Relaxed structures: PbWO4

A uniaxial stress strained PbWO4 along [001]. Positive strain is tensile. The atoms and the rest of the lattice relaxed, so that the only stress is the imposed one.

PbWO4 (I41/a), relaxed in HSE06 (VASP):
{"group": "I4_1/a", "origin": 2, "cell": {"a": 5.503, "c": 12.113}, "sites": [["O", "16f", 0.1388, 0.0179, 0.7066], ["Pb", "4a", 0, 0.25, 0.125], ["W", "4b", 0, 0.25, 0.625]]}

PbWO4 (I41/a), -0.5% uniaxial strain along [001], relaxed in HSE06 (VASP):
{"group": "I4_1/a", "origin": 2, "cell": {"a": 5.512, "c": 12.051}, "sites": [["O", "16f", 0.139, 0.4816, 0.7069], ["Pb", "4a", 0, 0.25, 0.125], ["W", "4b", 0, 0.25, 0.625]]}

PbWO4 (I41/a), -0.5% uniaxial strain along [001], relaxed in PBEsol (VASP):
{"group": "I4_1/a", "origin": 2, "cell": {"a": 5.472, "c": 11.851}, "sites": [["O", "16f", 0.1466, 0.0184, 0.709], ["Pb", "4a", 0, 0.25, 0.125], ["W", "4b", 0, 0.25, 0.625]]}

PbWO4 (I41/a), -0.5% uniaxial strain along [001], relaxed in r2SCAN (VASP):
{"group": "I4_1/a", "origin": 2, "cell": {"a": 5.498, "c": 11.962}, "sites": [["O", "16f", 0.1433, 0.4816, 0.7081], ["Pb", "4a", 0, 0.25, 0.125], ["W", "4b", 0, 0.25, 0.625]]}

PbWO4 (I41/a), +0.5% uniaxial strain along [001], relaxed in HSE06 (VASP):
{"group": "I4_1/a", "origin": 2, "cell": {"a": 5.495, "c": 12.172}, "sites": [["O", "16f", 0.1386, 0.4826, 0.7062], ["Pb", "4a", 0, 0.25, 0.125], ["W", "4b", 0, 0.25, 0.625]]}

PbWO4 (I41/a), +0.5% uniaxial strain along [001], relaxed in PBEsol (VASP):
{"group": "I4_1/a", "origin": 2, "cell": {"a": 5.456, "c": 11.97}, "sites": [["O", "16f", 0.1458, 0.0172, 0.7083], ["Pb", "4a", 0, 0.25, 0.125], ["W", "4b", 0, 0.25, 0.625]]}

PbWO4 (I41/a), +0.5% uniaxial strain along [001], relaxed in r2SCAN (VASP):
{"group": "I4_1/a", "origin": 2, "cell": {"a": 5.482, "c": 12.082}, "sites": [["O", "16f", 0.1425, 0.0172, 0.7074], ["Pb", "4a", 0, 0.25, 0.125], ["W", "4b", 0, 0.25, 0.625]]}

PbWO4 (I41/a), +1% uniaxial strain along [001], relaxed in HSE06 (VASP):
{"group": "I4_1/a", "origin": 2, "cell": {"a": 5.487, "c": 12.232}, "sites": [["O", "16f", 0.1384, 0.0169, 0.7058], ["Pb", "4a", 0, 0.25, 0.125], ["W", "4b", 0, 0.25, 0.625]]}

PbWO4 (I41/a), +1% uniaxial strain along [001], relaxed in PBEsol (VASP):
{"group": "I4_1/a", "origin": 2, "cell": {"a": 5.449, "c": 12.029}, "sites": [["O", "16f", 0.1453, 0.0166, 0.7079], ["Pb", "4a", 0, 0.25, 0.125], ["W", "4b", 0, 0.25, 0.625]]}

PbWO4 (I41/a), +1% uniaxial strain along [001], relaxed in r2SCAN (VASP):
{"group": "I4_1/a", "origin": 2, "cell": {"a": 5.475, "c": 12.142}, "sites": [["O", "16f", 0.1422, 0.0167, 0.7071], ["Pb", "4a", 0, 0.25, 0.125], ["W", "4b", 0, 0.25, 0.625]]}

PbWO4 (I41/a), +1% uniaxial strain along [001], other dimensions held, relaxed in HSE06 (VASP):
{"group": "I4_1/a", "origin": 2, "cell": {"a": 5.503, "c": 12.232}, "sites": [["O", "16f", 0.1377, 0.4828, 0.7058], ["Pb", "4a", 0, 0.25, 0.125], ["W", "4b", 0, 0.25, 0.625]]}

PbWO4 (I41/a), +1% uniaxial strain along [001], other dimensions held, relaxed in PBEsol (VASP):
{"group": "I4_1/a", "origin": 2, "cell": {"a": 5.464, "c": 12.029}, "sites": [["O", "16f", 0.1446, 0.0168, 0.7079], ["Pb", "4a", 0, 0.25, 0.125], ["W", "4b", 0, 0.25, 0.625]]}

PbWO4 (I41/a), +1% uniaxial strain along [001], other dimensions held, relaxed in r2SCAN (VASP):
{"group": "I4_1/a", "origin": 2, "cell": {"a": 5.49, "c": 12.142}, "sites": [["O", "16f", 0.1415, 0.0169, 0.707], ["Pb", "4a", 0, 0.25, 0.125], ["W", "4b", 0, 0.25, 0.625]]}
